K2TlScCl6 (P4/mmm)

This crystal was modelled from Cs2TlInCl6 (P4/mmm; itself made from CsPbI3 by substitution) by replacing In by Sc, then replacing Cs by K.

Method
The geometry is from r2SCAN (VASP, 450 eV cutoff) under symmetry constraints. Values from PBEsol (VASP) and the machine-learned potential PET-OMAD-S follow a separate relaxation.

Computing times, on virtual CPUs of a shared Intel Xeon server
Method | k-points | One run
r2SCAN (VASP) | 6×6×3 | 5.1 min on 2 CPUs
PBEsol (VASP) | 6×6×3 | 3.2 min on 1 CPU
PET-OMAD-S | n/a | under 1 s on 1 CPU
One run is the wall time to compute the 10-atom cell from scratch, at fixed geometry with those k-points, plus any analysis of its bands, orbitals and charges, which differs between methods.

A machine-learned potential finds that this structure, once disturbed, distorts and gains at least 145 meV per atom. The density of states is a broadened average over interpolated bands, and can be 20% or more from the value at the Fermi level itself.

Structure
The crystal is tetragonal (P4/mmm). Its primitive cell in fractional coordinates:
a, b, c = 5.486, 5.486, 11.015 Å; α, β, γ = 90°, 90°, 90°
Cl 0 0.5 0
Cl 0.5 0 0
Cl 0 0 0.2169
Cl 0 0.5 0.5
Cl 0.5 0 0.5
Cl 0 0 0.7831
Sc 0 0 0
K 0.5 0.5 0.314
K 0.5 0.5 0.686
Tl 0 0 0.5

Stability
At 0 K, PET-OMAD-S finds it unstable, with imaginary vibration at the zone centre (down to 145i cm⁻¹).

Properties
Formation energy (eV/atom): r2SCAN gives −1.897, PBEsol gives −1.680, PET-OMAD-S gives −1.686
Volume per atom (Å³): r2SCAN gives 33.15, PBEsol gives 32.03, PET-OMAD-S gives 31.70
Density of states at E_F (states/eV per atom): r2SCAN gives 0.15, PBEsol gives 0.14

It has no band gap in r2SCAN, and the states at the Fermi level are mainly Sc d.